Relaxed structures: MgHg2ZnS4

In MgHg2ZnS4, every Mg atom was replaced by Be, Ca or Cd. Each began in the structure of MgHg2ZnS4, and the atoms and the lattice relaxed within its symmetry.

MgHg2ZnS4 (P3m1), relaxed in r2SCAN:
{"group": "P3m1", "cell": {"a": 4.041, "c": 13.303}, "sites": [["Hg", "1a", 0, 0, 0.2431], ["Hg", "1c", "2/3", "1/3", 0.5095], ["Mg", "1a", 0, 0, 0.758], ["S", "1a", 0, 0, 0.4339], ["S", "1a", 0, 0, 0.9426], ["S", "1c", "2/3", "1/3", 0.1687], ["S", "1c", "2/3", "1/3", 0.7009], ["Zn", "1c", "2/3", "1/3", 0.9934]]}

MgHg2ZnS4 (P3m1), relaxed in PBEsol:
{"group": "P3m1", "cell": {"a": 4.02, "c": 13.181}, "sites": [["Hg", "1a", 0, 0, 0.2429], ["Hg", "1c", "2/3", "1/3", 0.5083], ["Mg", "1a", 0, 0, 0.7577], ["S", "1a", 0, 0, 0.4339], ["S", "1a", 0, 0, 0.9439], ["S", "1c", "2/3", "1/3", 0.1699], ["S", "1c", "2/3", "1/3", 0.6998], ["Zn", "1c", "2/3", "1/3", 0.9936]]}

BeHg2ZnS4 (P3m1), relaxed in PBEsol:
{"group": "P3m1", "cell": {"a": 3.831, "c": 13.046}, "sites": [["Be", "1a", 0, 0, 0.7626], ["Hg", "1a", 0, 0, 0.2476], ["Hg", "1c", "2/3", "1/3", 0.5271], ["S", "1a", 0, 0, 0.4357], ["S", "1a", 0, 0, 0.9215], ["S", "1c", "2/3", "1/3", 0.1569], ["S", "1c", "2/3", "1/3", 0.7168], ["Zn", "1c", "2/3", "1/3", 0.9818]]}

CaHg2ZnS4 (P3m1), relaxed in PBEsol:
{"group": "P3m1", "cell": {"a": 4.108, "c": 13.606}, "sites": [["Ca", "1a", 0, 0, 0.7595], ["Hg", "1a", 0, 0, 0.2424], ["Hg", "1c", "2/3", "1/3", 0.4941], ["S", "1a", 0, 0, 0.4288], ["S", "1a", 0, 0, 0.9603], ["S", "1c", "2/3", "1/3", 0.178], ["S", "1c", "2/3", "1/3", 0.6796], ["Zn", "1c", "2/3", "1/3", 0.0073]]}

CdHg2ZnS4 (P3m1), relaxed in r2SCAN:
{"group": "P3m1", "cell": {"a": 4.073, "c": 13.475}, "sites": [["Cd", "1a", 0, 0, 0.7606], ["Hg", "1a", 0, 0, 0.2431], ["Hg", "1c", "2/3", "1/3", 0.5038], ["S", "1a", 0, 0, 0.4314], ["S", "1a", 0, 0, 0.9493], ["S", "1c", "2/3", "1/3", 0.1712], ["S", "1c", "2/3", "1/3", 0.6923], ["Zn", "1c", "2/3", "1/3", 0.9983]]}

CdHg2ZnS4 (P3m1), held on the lattice of MgHg2ZnS4, relaxed in r2SCAN:
{"group": "P3m1", "cell": {"a": 4.041, "c": 13.303}, "sites": [["Cd", "1a", 0, 0, 0.7608], ["Hg", "1a", 0, 0, 0.2429], ["Hg", "1c", "2/3", "1/3", 0.5038], ["S", "1a", 0, 0, 0.4316], ["S", "1a", 0, 0, 0.9499], ["S", "1c", "2/3", "1/3", 0.171], ["S", "1c", "2/3", "1/3", 0.6927], ["Zn", "1c", "2/3", "1/3", 0.9974]]}

CdHg2ZnS4 (P3m1), held on the lattice of MgHg2ZnS4, relaxed in PBEsol:
{"group": "P3m1", "cell": {"a": 4.02, "c": 13.181}, "sites": [["Cd", "1a", 0, 0, 0.7605], ["Hg", "1a", 0, 0, 0.2426], ["Hg", "1c", "2/3", "1/3", 0.5033], ["S", "1a", 0, 0, 0.4319], ["S", "1a", 0, 0, 0.9501], ["S", "1c", "2/3", "1/3", 0.1718], ["S", "1c", "2/3", "1/3", 0.6928], ["Zn", "1c", "2/3", "1/3", 0.997]]}
